Relaxed structures: CaZrO3

In CaZrO3, one Ca atom in 8 was replaced by Rh or Gd. All runs used one cell of 40 atoms, in which the atoms and the lattice relaxed.

CaZrO3 (Pnma), relaxed in HISS:
{"group": "Pnma", "cell": {"a": 5.743, "b": 7.985, "c": 5.565}, "sites": [["Ca", "4c", 0.0496, 0.25, 0.4868], ["O", "4c", 0.0407, 0.75, 0.1053], ["O", "8d", 0.2013, 0.556, 0.6989], ["Zr", "4a", 0, 0, 0]]}

Rh substituting for Ca in CaZrO3 (Pnma), 1 in 8, spin-polarized, relaxed in PBEsol:
40
Lattice="-5.687 0 -5.5181 5.729 0 -5.5616 0.021 -7.9835 -5.5398" pbc="T T T"
O -0.977 -7.482 -14.841
Zr -2.802 -7.969 -13.825
Rh 0.192 -5.988 -13.758
O -0.215 -5.988 -11.649
Ca 3.159 -5.988 -11.103
Zr 0.039 -3.958 -11.066
Zr -5.644 -7.957 -11.032
Ca -2.494 -5.988 -10.973
O 0.238 -1.984 -10.46
O -3.795 -7.696 -10.156
O -3.795 -4.28 -10.156
O 1.798 -7.521 -10.027
O 1.798 -4.454 -10.027
O -1.093 -7.529 -9.378
O -1.093 -4.446 -9.378
O 4.71 -4.494 -9.323
O -2.58 -1.975 -8.893
O 3.128 -2.017 -8.915
Ca 0.325 -5.988 -8.37
Zr 2.806 -0.024 -8.354
Zr -2.902 -3.968 -8.333
Zr 2.885 -4.006 -8.307
Ca -0.297 -2.04 -8.209
O -3.294 -5.988 -7.801
O 2.637 -5.988 -7.699
O 1.15 -3.572 -7.252
O -4.511 -3.42 -7.158
O 1.197 -0.572 -7.18
O 4.043 -3.494 -6.661
O -1.701 -3.607 -6.627
O -1.665 -0.498 -6.639
O 4.007 -0.385 -6.648
O -0.225 -5.988 -6.132
Ca -3.125 -1.984 -5.604
Ca 2.583 -2.007 -5.626
Zr 0.043 -4.018 -5.514
Zr 0.018 -0.034 -5.527
O 0.217 -2.008 -4.921
Ca -0.318 -1.952 -2.67
O 1.129 -0.42 -1.712

Rh substituting for Ca in CaZrO3 (Pnma), 1 in 8, spin-polarized, relaxed in r2SCAN:
40
Lattice="-5.7177 0 -5.5511 5.7578 0 -5.5925 0.02 -8.0229 -5.5718" pbc="T T T"
O -1 -7.535 -14.946
Zr -2.82 -8.014 -13.906
Rh 0.17 -6.017 -13.841
O -0.21 -6.017 -11.707
Ca 3.174 -6.017 -11.159
Zr -5.676 -8 -11.105
Zr 0.037 -3.979 -11.128
Ca -2.514 -6.017 -11.038
O 0.241 -1.996 -10.532
O -3.836 -7.725 -10.194
O -3.836 -4.31 -10.194
O 1.798 -7.564 -10.076
O 1.798 -4.471 -10.076
O -1.102 -7.571 -9.435
O -1.102 -4.463 -9.435
O 4.718 -4.499 -9.394
O 3.141 -2.024 -8.959
O -2.597 -1.987 -8.938
Ca 0.328 -6.017 -8.423
Zr -2.908 -3.993 -8.377
Zr 2.897 -4.021 -8.355
Zr 2.83 -0.018 -8.398
Ca -0.293 -2.039 -8.263
O -3.28 -6.017 -7.846
O 2.664 -6.017 -7.753
O 1.158 -3.588 -7.293
O -4.541 -3.466 -7.207
O 1.197 -0.546 -7.228
O -1.71 -3.621 -6.663
O 4.062 -3.523 -6.697
O -1.676 -0.488 -6.676
O 4.027 -0.39 -6.684
O -0.217 -6.017 -6.163
Ca 2.598 -2.017 -5.655
Zr 0.041 -4.035 -5.554
Ca -3.139 -1.994 -5.635
Zr 0.017 -0.033 -5.556
O 0.221 -2.015 -4.96
Ca -0.313 -1.973 -2.691
O 1.138 -0.423 -1.721

Rh substituting for Ca in CaZrO3 (Pnma), 1 in 8, spin-polarized, relaxed in HSE06:
40
Lattice="-5.7065 0 -5.5482 5.7439 0 -5.5869 0.0187 -8.0137 -5.5676" pbc="T T T"
O -1.004 -7.536 -14.937
Zr -2.815 -8.005 -13.897
Rh 0.157 -6.01 -13.833
O -0.209 -6.01 -11.702
Ca 3.154 -6.01 -11.152
Zr -5.667 -7.992 -11.099
Zr 0.034 -3.976 -11.121
Ca -2.524 -6.01 -11.033
O 0.232 -1.996 -10.539
O -3.844 -7.719 -10.171
O -3.844 -4.302 -10.171
O 1.784 -7.564 -10.06
O 1.784 -4.457 -10.06
O -1.106 -7.567 -9.436
O -1.106 -4.453 -9.436
O 4.703 -4.484 -9.389
O -2.596 -1.985 -8.92
O 3.13 -2.021 -8.939
Ca 0.318 -6.01 -8.413
Zr -2.897 -3.99 -8.37
Zr 2.828 -0.017 -8.389
Zr 2.891 -4.015 -8.349
Ca -0.281 -2.031 -8.261
O -3.266 -6.01 -7.855
O 2.664 -6.01 -7.76
O 1.159 -3.591 -7.28
O -4.529 -3.478 -7.2
O 1.196 -0.529 -7.219
O -1.706 -3.628 -6.661
O 4.053 -3.53 -6.693
O -1.672 -0.477 -6.674
O 4.02 -0.379 -6.68
O -0.21 -6.01 -6.145
Zr 0.039 -4.029 -5.551
Ca -3.126 -1.992 -5.628
Ca 2.6 -2.015 -5.647
Zr 0.015 -0.031 -5.554
O 0.213 -2.011 -4.972
Ca -0.299 -1.975 -2.694
O 1.14 -0.415 -1.713

Rh substituting for Ca in CaZrO3 (Pnma), 1 in 8, spin-polarized, relaxed in HISS:
40
Lattice="-5.6952 0 -5.5406 5.7281 0 -5.5747 0.0165 -7.9917 -5.5577" pbc="T T T"
O -1.009 -7.517 -14.913
Zr -2.81 -7.983 -13.875
Rh 0.159 -5.994 -13.817
O -0.214 -5.994 -11.685
Zr -5.66 -7.973 -11.085
Ca 3.141 -5.994 -11.132
Zr 0.031 -3.969 -11.102
Ca -2.525 -5.994 -11.016
O 0.23 -1.991 -10.523
O -3.847 -7.692 -10.146
O -3.847 -4.295 -10.146
O 1.772 -7.542 -10.038
O 1.772 -4.445 -10.038
O -1.109 -7.545 -9.419
O 4.686 -4.47 -9.373
O -1.109 -4.442 -9.419
O -2.591 -1.981 -8.903
O 3.121 -2.015 -8.921
Ca 0.317 -5.994 -8.397
Zr -2.885 -3.98 -8.355
Zr 2.826 -0.016 -8.372
Zr 2.885 -4.005 -8.334
Ca -0.278 -2.021 -8.249
O -3.264 -5.994 -7.843
O 2.656 -5.994 -7.747
O 1.154 -3.581 -7.266
O -4.525 -3.48 -7.191
O 1.187 -0.516 -7.208
O 4.039 -3.524 -6.678
O -1.672 -0.472 -6.661
O 4.004 -0.378 -6.664
O -1.707 -3.618 -6.647
O -0.214 -5.994 -6.132
Ca -3.121 -1.985 -5.619
Ca 2.59 -2.011 -5.636
Zr 0.035 -4.015 -5.544
Zr 0.014 -0.027 -5.544
O 0.213 -2.004 -4.965
Ca -0.294 -1.975 -2.691
O 1.137 -0.415 -1.708

Gd substituting for Ca in CaZrO3 (Pnma), 1 in 8, spin-polarized, relaxed in PBEsol:
40
Lattice="-5.7518 0 -5.5569 5.7549 0 -5.5601 0.0016 -7.9836 -5.5585" pbc="T T T"
O -1.129 -7.506 -14.969
Gd 0.366 -5.988 -13.987
O -0.238 -5.988 -11.751
Zr 0 -3.982 -11.114
Ca -2.566 -5.988 -11.041
Ca 3.179 -5.988 -11.036
O 0.256 -1.992 -10.517
O -4.054 -7.481 -9.996
O 1.732 -7.524 -10.027
O -4.054 -4.494 -9.996
O 1.732 -4.451 -10.027
O -1.147 -7.512 -9.438
O -1.147 -4.464 -9.438
O 4.623 -4.47 -9.412
O -2.623 -1.99 -8.944
O 3.13 -2.002 -8.946
Ca 0.304 -5.988 -8.418
Zr -2.854 -3.983 -8.336
Zr 2.868 -3.989 -8.332
Ca -0.299 -1.982 -8.269
O -3.098 -5.988 -7.723
O 2.635 -5.988 -7.734
O -4.631 -3.586 -7.275
O 1.123 -0.406 -7.276
O 1.15 -3.52 -7.246
O -1.734 -3.524 -6.637
O 4.016 -3.534 -6.643
O -1.737 -0.457 -6.641
O 4.02 -0.468 -6.639
O -0.245 -5.988 -6.159
Zr -0.003 -3.987 -5.575
Ca -3.173 -1.999 -5.626
Ca 2.58 -1.993 -5.628
Zr -0.001 -0.01 -5.555
O 0.254 -2 -4.959
Zr -2.856 -0.008 -2.778
Zr 2.867 -0.002 -2.773
Ca -0.301 -2.01 -2.71
O 1.148 -0.472 -1.687
Zr -0.004 -0.005 -0.017

Gd substituting for Ca in CaZrO3 (Pnma), 1 in 8, spin-polarized, relaxed in r2SCAN:
40
Lattice="-5.7751 0 -5.585 5.7801 0 -5.5902 0.0025 -8.0267 -5.5876" pbc="T T T"
O -1.122 -7.55 -15.037
Gd 0.365 -6.02 -14.054
O -0.232 -6.02 -11.82
Zr 0.002 -4.001 -11.17
Ca -2.575 -6.02 -11.1
Ca 3.191 -6.02 -11.101
O 0.256 -2.003 -10.583
O 1.742 -7.572 -10.081
O 1.742 -4.468 -10.081
O -4.074 -7.521 -10.043
O -4.074 -4.519 -10.043
O -1.15 -7.557 -9.487
O -1.15 -4.483 -9.487
O 4.653 -4.49 -9.452
O -2.636 -2.001 -8.984
O 3.142 -2.012 -8.986
Ca 0.311 -6.02 -8.456
Zr -2.861 -4.002 -8.38
Zr 2.882 -4.012 -8.374
Ca -0.295 -1.988 -8.319
O -3.123 -6.02 -7.773
O 2.654 -6.02 -7.781
O -4.65 -3.615 -7.315
O 1.155 -3.549 -7.285
O 1.128 -0.398 -7.317
O -1.743 -3.555 -6.668
O 4.033 -3.561 -6.674
O -1.745 -0.453 -6.672
O 4.034 -0.458 -6.67
O -0.246 -6.02 -6.185
Ca -3.185 -2.012 -5.654
Ca 2.592 -2.001 -5.657
Zr -0.001 -4.009 -5.608
Zr 0 -0.013 -5.583
O 0.253 -2.011 -4.995
Zr -2.863 -0.011 -2.793
Zr 2.88 -0.002 -2.787
Ca -0.297 -2.026 -2.731
O 1.152 -0.465 -1.698
Zr -0.004 -0.004 -0.02

Gd substituting for Ca in CaZrO3 (Pnma), 1 in 8, spin-polarized, relaxed in HSE06:
40
Lattice="-5.7593 0 -5.5813 5.7683 0 -5.5906 0.0045 -8.0143 -5.586" pbc="T T T"
O -1.116 -7.531 -15.035
Gd 0.37 -6.011 -14.04
O -0.222 -6.011 -11.812
Zr 0.003 -3.993 -11.169
Ca -2.571 -6.011 -11.095
Ca 3.18 -6.011 -11.098
O 0.255 -1.992 -10.59
O 1.737 -7.569 -10.072
O 1.737 -4.452 -10.072
O -4.072 -7.507 -10.028
O -4.072 -4.514 -10.028
O -1.147 -7.563 -9.488
O -1.147 -4.459 -9.488
O 4.644 -4.49 -9.454
O -2.632 -1.994 -8.974
O 3.131 -2.013 -8.979
Ca 0.305 -6.011 -8.455
Zr -2.853 -3.994 -8.376
Zr 2.879 -4.006 -8.372
Ca -0.285 -1.997 -8.32
O -3.111 -6.011 -7.781
O 2.656 -6.011 -7.789
O -4.631 -3.618 -7.306
O 1.164 -3.556 -7.275
O 1.133 -0.389 -7.311
O -1.727 -3.558 -6.672
O 4.03 -3.559 -6.682
O -1.734 -0.449 -6.677
O 4.037 -0.449 -6.677
O -0.24 -6.011 -6.179
Ca -3.171 -2.017 -5.654
Ca 2.593 -1.99 -5.658
Zr 0.002 -4.005 -5.602
Zr -0.001 -0.014 -5.584
O 0.25 -2.016 -5.004
Zr -2.857 -0.013 -2.79
Zr 2.874 -0.001 -2.787
Ca -0.29 -2.011 -2.734
O 1.16 -0.452 -1.689
Zr -0.003 -0.002 -0.016

Gd substituting for Ca in CaZrO3 (Pnma), 1 in 8, spin-polarized, relaxed in HISS:
40
Lattice="-5.746 0 -5.5817 5.7438 0 -5.5794 -0.0011 -7.9929 -5.5806" pbc="T T T"
O -1.126 -7.513 -15.019
Gd 0.366 -5.995 -14.036
O -0.228 -5.995 -11.807
Zr -0.005 -3.985 -11.157
Ca -2.577 -5.995 -11.097
Ca 3.16 -5.995 -11.093
O 0.241 -1.995 -10.58
O 1.72 -7.547 -10.061
O 1.72 -4.442 -10.061
O -4.068 -7.501 -10.033
O -4.068 -4.488 -10.033
O -1.153 -7.534 -9.487
O -1.153 -4.455 -9.487
O 4.62 -4.476 -9.437
O -2.626 -1.98 -8.961
O 3.119 -2.016 -8.96
Ca 0.293 -5.995 -8.444
Zr -2.852 -3.988 -8.366
Zr 2.862 -3.995 -8.364
Ca -0.296 -1.992 -8.307
O -3.105 -5.995 -7.778
O 2.631 -5.995 -7.782
O -4.632 -3.614 -7.303
O 1.15 -3.547 -7.271
O 1.113 -0.382 -7.302
O 4.008 -3.565 -6.668
O -1.727 -3.539 -6.663
O 4.018 -0.458 -6.662
O -1.737 -0.432 -6.669
O -0.248 -5.995 -6.169
Zr -0.008 -3.992 -5.6
Ca -3.16 -1.992 -5.637
Ca 2.584 -2.004 -5.635
Zr -0.004 -0.012 -5.576
O 0.242 -2.001 -4.999
Zr -2.851 -0.009 -2.786
Zr 2.863 -0.002 -2.783
Ca -0.295 -2.005 -2.727
O 1.151 -0.449 -1.691
Zr -0.007 -0.005 -0.019
